Relaxed structures: KCdCl3

Films of KCdCl3 with (010) faces were cut to different thicknesses. Each has the bulk's composition, and bare surfaces. Indices refer to the conventional cell of the ordered crystal (Pnma). The in-plane lattice was held at the bulk's, and all atoms relaxed.

KCdCl3 (Pnma), relaxed in PBE (GPAW):
{"group": "Pnma", "cell": {"a": 9.043, "b": 4.06, "c": 14.766}, "sites": [["Cd", "4c", 0.1718, 0.25, 0.9473], ["Cl", "4c", 0.0182, 0.25, 0.101], ["Cl", "4c", 0.1665, 0.25, 0.5118], ["Cl", "4c", 0.2129, 0.75, 0.2908], ["K", "4c", 0.0651, 0.75, 0.6793]]}

The (010) surface of KCdCl3 (Pnma), 4.1 Å film, relaxed in PBE (GPAW):
20
Lattice="14.7629 0 0 0 9.0459 0 0 0 15.0344" pbc="T T F"
Cl 4.714 2.398 5.798
Cl 2.668 6.921 5.798
Cl 13.961 3.372 6.02
Cl 8.183 7.895 6.02
Cl 8.776 3.606 6.739
K 2.183 3.922 6.703
Cl 13.368 8.129 6.739
K 5.198 8.445 6.703
Cd 13.747 1.466 7.547
Cd 6.366 3.057 7.487
Cd 8.397 5.989 7.547
Cd 1.015 7.58 7.487
K 9.565 0.601 8.332
Cl 1.394 0.917 8.295
K 12.58 5.124 8.332
Cl 5.987 5.44 8.295
Cl 6.58 1.151 9.014
Cl 0.802 5.674 9.014
Cl 12.095 2.125 9.236
Cl 10.049 6.648 9.236

The (010) surface of KCdCl3 (Pnma), 6.1 Å film, relaxed in PBE (GPAW):
30
Lattice="14.7629 0 0 0 9.0459 0 0 0 17.0687" pbc="T T F"
Cl 8.925 2.803 5.17
Cl 13.219 7.326 5.17
K 11.074 0.535 6.115
Cl 13.55 2.829 6.121
K 11.07 5.058 6.115
Cl 8.595 7.352 6.121
Cl 4.627 2.861 6.471
Cl 2.755 7.384 6.471
Cd 7.054 2.811 6.687
Cd 0.327 7.334 6.687
Cl 0.064 0.182 8.534
K 3.654 0.613 8.534
Cl 7.257 0.931 8.534
Cl 10.84 2.756 8.534
Cd 13.442 2.789 8.534
Cl 7.317 4.705 8.534
K 3.728 5.136 8.534
Cl 0.125 5.453 8.534
Cd 8.702 7.312 8.534
Cl 11.304 7.279 8.534
Cd 7.054 2.811 10.382
Cd 0.327 7.334 10.382
Cl 4.627 2.861 10.597
Cl 2.755 7.384 10.597
Cl 13.55 2.829 10.947
Cl 8.595 7.352 10.947
K 11.074 0.535 10.954
K 11.07 5.058 10.954
Cl 8.925 2.803 11.899
Cl 13.219 7.326 11.899

The (010) surface of KCdCl3 (Pnma), 8.1 Å film, relaxed in PBE (GPAW):
40
Lattice="14.7629 0 0 0 9.0459 0 0 0 19.1031" pbc="T T F"
Cl 4.802 2.123 5.874
Cl 2.58 6.646 5.874
Cl 14.559 3.377 6.189
Cl 7.586 7.9 6.189
Cl 8.871 4.191 6.362
Cl 13.274 8.713 6.362
K 10.103 0.444 7.003
Cd 6.732 3.044 6.996
K 12.041 4.967 7.003
Cd 0.649 7.567 6.996
K 2.645 3.895 7.476
K 4.736 8.418 7.476
Cd 14.039 1.778 8.023
Cd 8.105 6.3 8.023
Cl 1.537 0.544 8.288
Cl 5.844 5.067 8.288
Cl 7.564 1.491 8.789
Cl 11.72 2.342 8.783
Cl 14.58 6.014 8.789
Cl 10.424 6.865 8.783
Cl 4.339 2.181 10.32
Cl 0.183 3.032 10.314
Cl 3.043 6.704 10.32
Cl 7.199 7.555 10.314
Cl 8.919 3.979 10.815
Cl 13.226 8.502 10.815
Cd 6.658 2.745 11.08
Cd 0.724 7.268 11.08
K 10.027 0.628 11.627
K 12.118 5.151 11.627
Cd 14.114 1.479 12.107
K 2.722 4.079 12.1
Cd 8.031 6.002 12.107
K 4.66 8.602 12.1
Cl 1.489 0.332 12.741
Cl 5.892 4.855 12.741
Cl 7.177 1.145 12.914
Cl 0.204 5.668 12.914
Cl 12.183 2.4 13.229
Cl 9.961 6.923 13.229
